Monoclinic Ca2HfZrO6 from first principles

Ca2HfZrO6 was built from CaZrO3 (Cmcm) by replacing 50% of the Zr by Hf in an ordered pattern.

Method
The geometry is from HSE06 (our DFT code, 420 eV cutoff) under symmetry constraints. Values from r2SCAN (our DFT code), the hybrid HISS+SOC (our DFT code) and the machine-learned potential MACE-MPA-0 follow a separate relaxation.

Computing times, on virtual CPUs of a shared AMD EPYC server
Method | k-points | One run
HSE06 (our DFT code) | 8×8×3 | 43 s on 4 CPUs
r2SCAN (our DFT code) | 8×8×3 | 58 s on 1 CPU
r2SCAN+D3(BJ) (our DFT code) | 8×8×3 | 85 s on 1 CPU
HISS+SOC (our DFT code) | 5×5×2 | 2 min on 4 CPUs
G0W0@r2SCAN (VASP) | 6×6×2 | not given
evGW0@r2SCAN (VASP) | 4×4×2 | not given
MACE-MPA-0 | n/a | under 1 s on 1 CPU
One run is the wall time to compute the 10-atom cell from scratch, at fixed geometry with those k-points, plus any analysis of its bands, orbitals and charges, which differs between methods. Semilocal runs correct the energies, forces and stresses of HISS+SOC (our DFT code) for a coarse k-mesh, and a single run's time leaves them out.

HISS is a doubly range-separated hybrid on PBE, with exact exchange only at middle range.

Structure
The crystal is monoclinic (C2/m). Its primitive cell in extended XYZ format, in Å:
10
Lattice="1.5803 -5.2012 -0.0037 1.5803 5.2012 0.0037 0 0.0055 7.6358" pbc="T T T"
O 1.58 4.377 1.907
O 1.58 -4.372 5.729
O 1.58 -1.321 4.273
O 1.58 1.327 3.362
O 1.58 1.319 0.454
O 1.58 -1.314 7.181
Ca 1.58 -2.486 1.902
Ca 1.58 2.491 5.734
Hf 0 0 0
Zr 0 0.003 3.818

Ca has 8 O at 2.29 to 2.64 Å; Hf has 6 O at 2.07 to 2.11 Å; Zr has 6 O at 2.09 to 2.11 Å.

Stability
At 0 K, HSE06 finds no imaginary vibration at the zone centre.

Properties
Property | HSE06 | r2SCAN | HISS+SOC | MACE-MPA-0
Band gap (eV) | 4.67 | 3.54 | 5.50 | n/a
Formation energy (eV/atom) | −3.379 | −3.565 | n/a | −3.420
Volume per atom (Å³) | 12.55 | 12.53 | 12.45 | 12.91
Bulk modulus (GPa) | n/a | n/a | 154 | 133
Harmonic-mean electron mass (m_e) | n/a | 0.769 | 0.715 | n/a
Harmonic-mean hole mass (m_e) | n/a | 0.96 | 0.91 | n/a
Shear modulus (GPa) | n/a | n/a | 75 | 62
Debye temperature from elasticity (K) | n/a | n/a | 508 | 465

In HSE06 the gap is indirect. The self-consistent evGW0@r2SCAN in the program VASP gives a band gap of 5.22 eV.